Computed properties of Rh3Cu3In2 (R-3m)

This crystal was modelled from Ag3Cu3Al2 (R-3m; itself made from Cu3Al by substitution) by replacing Ag by Ir, then replacing Ir by Rh, then replacing Al by In.

Structure relaxed by PBE in the program VASP. Relaxed separately: the machine-learned potential SevenNet-l3i5.

Computing times, on virtual CPUs of a shared server
Method | k-points | One run
PBE (VASP) | 9×9×9 | 3.4 min on 2 CPUs
SevenNet-l3i5 | n/a | under 1 s on 1 CPU
One run is the wall time to compute the 8-atom cell from scratch, at fixed geometry with those k-points, plus any analysis of its bands, orbitals and charges, which differs between methods.

A machine-learned potential finds that this structure, once disturbed, distorts and gains at least 81 meV per atom. The density of states is a broadened average over interpolated bands, and can be 20% or more from the value at the Fermi level itself.

Formation energy (eV/atom): PBE gives −0.018, SevenNet-l3i5 gives −0.077
Volume per atom (Å³): PBE gives 15.15, SevenNet-l3i5 gives 15.29
Density of states at E_F (states/eV per atom): PBE gives 0.72

It has no band gap in PBE, and the states at the Fermi level are mainly Rh d.

At 0 K, SevenNet-l3i5 finds almost no stiffness against one strain.

{"space_group": "R-3m (No. 166, hexagonal axes)", "abc_angstrom": [4.435, 4.435, 21.345], "angles": [90, 90, 120], "sites": [["In", "6c", 0, 0, 0.2482], ["Cu", "3b", 0, 0, 0.5], ["Cu", "6c", 0, 0, 0.1232], ["Rh", "3a", 0, 0, 0], ["Rh", "6c", 0, 0, 0.3744]]}